Relaxed structures: Sr2CaWO6

In Sr2CaWO6, one Sr atom in 8 was replaced by Y, Ba or Lu. All runs used one cell of 40 atoms, in which the atoms and the lattice relaxed.

Sr2CaWO6 (P21/c), relaxed in r2SCAN:
{"group": "P2_1/c", "cell": {"a": 5.761, "b": 5.875, "c": 10.0, "beta": 125.01}, "sites": [["Ca", "2a", 0, 0, 0], ["O", "4e", 0.1908, 0.0271, 0.2733], ["O", "4e", 0.2717, 0.6875, 0.0399], ["O", "4e", 0.3643, 0.2325, 0.0476], ["Sr", "4e", 0.2581, 0.0426, 0.7486], ["W", "2d", 0.5, 0, 0.5]]}

Sr2CaWO6 (P21/c), relaxed in PBEsol:
{"group": "P2_1/c", "cell": {"a": 5.722, "b": 5.86, "c": 9.942, "beta": 124.97}, "sites": [["Ca", "2a", 0, 0, 0], ["O", "4e", 0.1865, 0.0297, 0.2727], ["O", "4e", 0.2709, 0.687, 0.0414], ["O", "4e", 0.3675, 0.2311, 0.0503], ["Sr", "4e", 0.2588, 0.0454, 0.7482], ["W", "2d", 0.5, 0, 0.5]]}

Sr2CaWO6 (P21/c), relaxed in HISS+SOC:
{"group": "P2_1/c", "cell": {"a": 5.734, "b": 5.854, "c": 9.958, "beta": 125.01}, "sites": [["Ca", "2a", 0, 0, 0], ["O", "4e", 0.1924, 0.0282, 0.2747], ["O", "4e", 0.2725, 0.6863, 0.0394], ["O", "4e", 0.3659, 0.2343, 0.048], ["Sr", "4e", 0.2581, 0.0427, 0.7485], ["W", "2d", 0.5, 0, 0.5]]}

Y substituting for Sr in Sr2CaWO6 (P21/c), 1 in 8, relaxed in r2SCAN:
40
Lattice="5.7209 5.8767 -0.0213 -5.7195 5.8753 0.0008 5.7088 -0.0135 8.1474" pbc="T T T"
W -2.841 2.944 0.021
W 2.798 2.926 0.005
Ca 5.707 5.881 -0.011
O -1.195 1.918 0.446
O 3.879 4.486 0.418
O -1.397 7.712 0.449
O -1.714 4.481 0.49
O 2.092 2.771 1.858
O 2.381 8.656 1.855
Y -0.136 3.304 1.982
Sr -2.828 6.125 2.049
Sr 2.919 6.146 2.03
Sr -0.042 9.092 2.037
O 0.499 5.562 2.167
O 6.189 5.673 2.198
O 4.815 7.592 3.531
O -1.483 4.653 3.626
O -1.06 7.39 3.63
O 4.151 4.838 3.773
Ca 2.858 2.928 4.045
W 0.005 5.839 4.049
W 5.745 5.905 4.046
Ca 2.865 8.79 4.061
O 1.549 6.945 4.332
O 7.324 6.938 4.39
O 1.07 4.267 4.453
O 6.756 4.309 4.469
O -0.5 5.959 5.901
O 5.207 6.161 5.891
Sr 5.79 2.637 6.108
Sr 2.798 5.589 6.059
Sr 8.487 5.578 6.099
Sr 5.759 8.616 6.072
O 3.367 3.074 6.313
O 3.289 8.952 6.303
O 1.788 7.199 7.703
O 6.954 4.023 7.821
O 7.597 7.205 7.782
O 7.078 9.926 7.819
Ca 5.697 5.917 8.121

Y substituting for Sr in Sr2CaWO6 (P21/c), 1 in 8, relaxed in PBEsol:
40
Lattice="5.6851 5.8576 -0.022 -5.6822 5.8547 0.0011 5.6715 -0.0131 8.1042" pbc="T T T"
W -2.822 2.934 0.02
W 2.781 2.917 0.007
Ca 5.672 5.863 -0.015
O -1.179 1.911 0.447
O 3.854 4.478 0.432
O -1.703 4.472 0.507
O -1.379 7.684 0.458
O 2.352 8.614 1.849
O 2.066 2.752 1.851
Y -0.143 3.298 1.971
Sr -2.806 6.114 2.043
Sr 2.907 6.137 2.021
Sr -0.046 9.073 2.023
O 0.518 5.533 2.152
O 6.162 5.649 2.178
O 4.784 7.572 3.502
O -1.479 4.634 3.589
O -1.052 7.372 3.592
O 4.113 4.822 3.744
Ca 2.838 2.919 4.022
W 0.006 5.819 4.027
W 5.707 5.886 4.025
Ca 2.849 8.761 4.04
O 1.551 6.92 4.319
O 7.288 6.916 4.374
O 1.062 4.246 4.451
O 6.712 4.287 4.457
O -0.517 5.953 5.872
O 5.161 6.148 5.866
Sr 2.777 5.56 6.021
Sr 5.73 8.573 6.045
Sr 5.757 2.619 6.078
Sr 8.424 5.549 6.067
O 3.361 3.078 6.274
O 3.287 8.934 6.267
O 1.778 7.168 7.645
O 7.547 7.174 7.723
O 6.899 4.011 7.77
O 7.022 9.895 7.768
Ca 5.66 5.895 8.081

Y substituting for Sr in Sr2CaWO6 (P21/c), 1 in 8, relaxed in HSE06:
40
Lattice="5.7154 5.8744 -0.0232 -5.7151 5.8741 0.0009 5.7024 -0.0153 8.1407" pbc="T T T"
W -2.837 2.944 0.022
W 2.795 2.927 0.002
Ca 5.705 5.881 -0.011
O -1.197 1.923 0.447
O 3.87 4.476 0.425
O -1.404 7.715 0.448
O -1.714 4.47 0.507
O 2.083 2.767 1.843
O 2.372 8.642 1.843
Y -0.144 3.3 1.985
Sr 2.915 6.14 2.028
Sr -0.045 9.089 2.035
Sr -2.824 6.125 2.051
O 0.503 5.549 2.174
O 6.187 5.665 2.203
O 4.812 7.58 3.521
O -1.475 4.648 3.619
O -1.058 7.375 3.617
O 4.149 4.84 3.77
Ca 2.851 2.926 4.04
W 0.004 5.835 4.048
W 5.739 5.902 4.041
Ca 2.86 8.787 4.055
O 1.536 6.941 4.325
O 7.312 6.933 4.384
O 1.066 4.273 4.462
O 6.744 4.313 4.468
O -0.508 5.959 5.885
O 5.2 6.161 5.877
Sr 2.794 5.589 6.046
Sr 5.784 2.639 6.104
Sr 8.471 5.573 6.092
Sr 5.753 8.61 6.063
O 3.37 3.083 6.321
O 3.292 8.954 6.304
O 1.787 7.207 7.683
O 6.957 4.023 7.805
O 7.595 7.21 7.766
O 7.078 9.92 7.812
Ca 5.69 5.911 8.117

Ba substituting for Sr in Sr2CaWO6 (P21/c), 1 in 8, relaxed in r2SCAN:
40
Lattice="5.7945 5.8758 -0.0068 -5.7941 5.8755 0.0195 5.7799 0.0089 8.2091" pbc="T T T"
Ca 0.006 5.855 0.017
O -1.414 1.783 0.265
O -1.311 7.704 0.264
O -1.864 4.509 0.371
O 3.977 4.522 0.359
O 2.57 2.79 1.857
O 2.428 8.65 1.855
Sr -0.075 9.04 2.044
Ba -0.016 3.086 2.072
Sr -2.841 6.12 2.078
Sr 2.947 6.106 2.062
O 6.251 5.77 2.243
O 0.469 5.796 2.274
O 4.26 4.733 3.749
O -1.561 4.805 3.824
O 4.634 7.377 3.82
O -1.076 7.472 3.758
Ca 2.896 2.946 4.124
W 5.775 5.847 4.118
W -0.008 5.908 4.14
Ca 2.878 8.827 4.111
O 7.291 7.016 4.416
O 1.066 4.344 4.517
O 6.863 4.305 4.474
O 1.523 7.019 4.487
O 5.336 5.955 5.983
O -0.492 6.066 5.994
Sr 8.635 5.66 6.143
Sr 5.824 2.723 6.169
Sr 2.842 5.666 6.168
Sr 5.838 8.547 6.173
O 3.346 3.124 6.346
O 3.375 8.982 6.345
O 7.57 7.266 7.793
O 7.167 4.057 7.881
O 1.819 7.269 7.877
O 7.102 9.92 7.881
Ca -0.011 5.877 8.217
W 2.924 8.829 8.201
W 8.648 8.821 8.192

Ba substituting for Sr in Sr2CaWO6 (P21/c), 1 in 8, relaxed in PBEsol:
40
Lattice="5.7549 5.8599 -0.0074 -5.7544 5.8594 0.0201 5.7394 0.009 8.1617" pbc="T T T"
Ca 0.007 5.84 0.016
O -1.39 1.782 0.284
O -1.287 7.688 0.276
O -1.853 4.505 0.394
O 3.945 4.519 0.38
O 2.385 8.613 1.849
O 2.529 2.767 1.852
Sr -0.083 9.036 2.027
Ba -0.02 3.099 2.06
Sr -2.814 6.121 2.07
Sr 2.934 6.108 2.054
O 6.233 5.738 2.224
O 0.488 5.759 2.256
O 4.219 4.724 3.713
O -1.065 7.458 3.709
O -1.564 4.793 3.79
O 4.605 7.367 3.767
Ca 2.878 2.937 4.102
W 5.736 5.834 4.092
W -0.009 5.89 4.116
Ca 2.855 8.803 4.087
O 7.254 6.994 4.401
O 1.053 4.321 4.512
O 6.81 4.286 4.476
O 1.525 6.995 4.475
O 5.274 5.962 5.953
O -0.513 6.064 5.964
Sr 5.792 2.695 6.139
Sr 2.813 5.63 6.132
Sr 8.566 5.626 6.101
Sr 5.802 8.508 6.14
O 3.349 3.13 6.307
O 3.373 8.974 6.303
O 7.523 7.237 7.726
O 7.101 4.04 7.824
O 1.81 7.239 7.808
O 7.042 9.891 7.82
W 8.589 8.797 8.146
Ca -0.012 5.861 8.17
W 2.902 8.805 8.154

Ba substituting for Sr in Sr2CaWO6 (P21/c), 1 in 8, relaxed in HISS+SOC:
40
Lattice="5.7677 5.8566 -0.0064 -5.766 5.8549 0.0183 5.7536 0.0091 8.1737" pbc="T T T"
Ca 0.007 5.837 0.016
O -1.413 1.786 0.262
O -1.311 7.686 0.259
O -1.86 4.482 0.375
O 3.952 4.496 0.361
O 2.556 2.772 1.838
O 2.418 8.613 1.835
Sr -0.074 9.012 2.033
Ba -0.017 3.079 2.064
Sr -2.827 6.099 2.069
Sr 2.936 6.087 2.055
O 6.22 5.746 2.245
O 0.469 5.766 2.275
O 4.25 4.723 3.738
O -1.063 7.434 3.734
O -1.544 4.794 3.808
O 4.62 7.342 3.796
Ca 2.884 2.935 4.106
W 5.749 5.829 4.101
W -0.007 5.887 4.12
Ca 2.865 8.796 4.094
O 7.249 6.986 4.393
O 1.053 4.338 4.498
O 6.826 4.303 4.458
O 1.51 6.986 4.462
O 5.311 5.945 5.946
O -0.488 6.051 5.954
Sr 5.799 2.712 6.143
Sr 2.827 5.643 6.141
Sr 8.594 5.639 6.115
Sr 5.812 8.519 6.148
O 3.331 3.12 6.33
O 3.359 8.958 6.329
O 1.82 7.254 7.837
O 7.544 7.253 7.755
O 7.141 4.035 7.853
O 7.081 9.881 7.852
Ca -0.01 5.857 8.179
W 2.912 8.799 8.166
W 8.611 8.791 8.157

Ba substituting for Sr in Sr2CaWO6 (P21/c), 1 in 8, relaxed in HSE06:
40
Lattice="5.785 5.881 -0.0076 -5.7827 5.8788 0.0192 5.7691 0.0092 8.2039" pbc="T T T"
Ca 0.008 5.862 0.014
O -1.412 1.793 0.27
O -1.31 7.718 0.266
O -1.865 4.504 0.381
O 3.963 4.518 0.368
O 2.555 2.78 1.848
O 2.418 8.648 1.844
Sr -0.076 9.052 2.04
Ba -0.018 3.098 2.07
Sr -2.834 6.127 2.078
Sr 2.946 6.117 2.064
O 6.247 5.764 2.249
O 0.475 5.787 2.28
O 4.257 4.744 3.748
O -1.065 7.469 3.744
O -1.554 4.814 3.819
O 4.635 7.379 3.799
Ca 2.894 2.947 4.122
W -0.007 5.91 4.135
W 5.766 5.855 4.114
Ca 2.873 8.833 4.11
O 7.276 7.015 4.413
O 6.844 4.317 4.482
O 1.056 4.351 4.519
O 1.519 7.014 4.482
O 5.319 5.977 5.969
O -0.495 6.078 5.98
Sr 8.618 5.66 6.136
Sr 5.817 2.718 6.167
Sr 2.833 5.662 6.162
Sr 5.83 8.551 6.172
O 3.347 3.134 6.351
O 3.375 8.998 6.35
O 7.566 7.279 7.779
O 7.155 4.051 7.878
O 1.824 7.279 7.86
O 7.096 9.923 7.875
Ca -0.012 5.88 8.211
W 2.918 8.835 8.197
W 8.636 8.828 8.188

Lu substituting for Sr in Sr2CaWO6 (P21/c), 1 in 8, relaxed in r2SCAN:
40
Lattice="5.7177 5.8749 -0.0265 -5.7083 5.8658 0.0062 5.694 -0.0095 8.1338" pbc="T T T"
W -2.828 2.942 0.031
W 2.778 2.927 0.002
Ca 5.7 5.888 -0.016
O 3.878 4.473 0.429
O -1.172 1.931 0.475
O -1.688 4.467 0.519
O -1.418 7.692 0.478
O 2.007 2.778 1.837
O 2.378 8.646 1.855
Lu -0.179 3.301 1.988
Sr 2.919 6.141 2.024
Sr -0.039 9.081 2.037
Sr -2.829 6.112 2.054
O 0.514 5.51 2.168
O 6.179 5.662 2.187
O 4.837 7.611 3.497
O -1.459 4.619 3.599
O -1.064 7.368 3.615
O 4.145 4.843 3.771
Ca 2.841 2.93 4.021
W 0.011 5.822 4.042
W 5.744 5.91 4.031
Ca 2.873 8.779 4.058
O 1.542 6.946 4.316
O 7.325 6.935 4.375
O 1.089 4.278 4.491
O 6.753 4.311 4.451
O -0.515 5.956 5.889
O 5.204 6.174 5.876
Sr 2.796 5.59 6.046
Sr 5.777 2.64 6.084
Sr 8.463 5.571 6.09
Sr 5.764 8.618 6.071
O 3.36 3.073 6.309
O 3.304 8.935 6.299
O 1.773 7.199 7.673
O 6.959 4.053 7.753
O 7.59 7.205 7.777
O 7.084 9.937 7.814
Ca 5.685 5.913 8.117

Lu substituting for Sr in Sr2CaWO6 (P21/c), 1 in 8, relaxed in PBEsol:
40
Lattice="5.6852 5.8537 -0.0271 -5.6733 5.8422 0.006 5.66 -0.0089 8.09" pbc="T T T"
W -2.812 2.93 0.028
W 2.766 2.915 0.005
Ca 5.669 5.867 -0.018
O 3.859 4.463 0.439
O -1.16 1.921 0.472
O -1.678 4.455 0.531
O -1.397 7.659 0.487
O 1.988 2.758 1.831
O 2.352 8.6 1.848
Lu -0.184 3.291 1.974
Sr -2.804 6.097 2.049
Sr 2.905 6.125 2.013
Sr -0.04 9.057 2.022
O 0.531 5.483 2.152
O 6.16 5.636 2.169
O 4.808 7.588 3.471
O -1.458 4.598 3.571
O -1.056 7.35 3.579
O 4.11 4.824 3.742
Ca 2.824 2.921 3.999
W 0.011 5.801 4.02
W 5.709 5.889 4.01
Ca 2.857 8.746 4.036
O 1.546 6.918 4.302
O 6.713 4.289 4.439
O 7.294 6.91 4.356
O 1.084 4.257 4.486
O -0.531 5.945 5.861
O 5.162 6.157 5.851
Sr 2.778 5.561 6.007
Sr 5.735 8.576 6.039
Sr 5.748 2.623 6.052
Sr 8.406 5.543 6.057
O 3.357 3.075 6.267
O 3.303 8.915 6.261
O 1.762 7.167 7.615
O 6.91 4.038 7.703
O 7.544 7.171 7.72
O 7.03 9.898 7.761
Ca 5.652 5.888 8.076
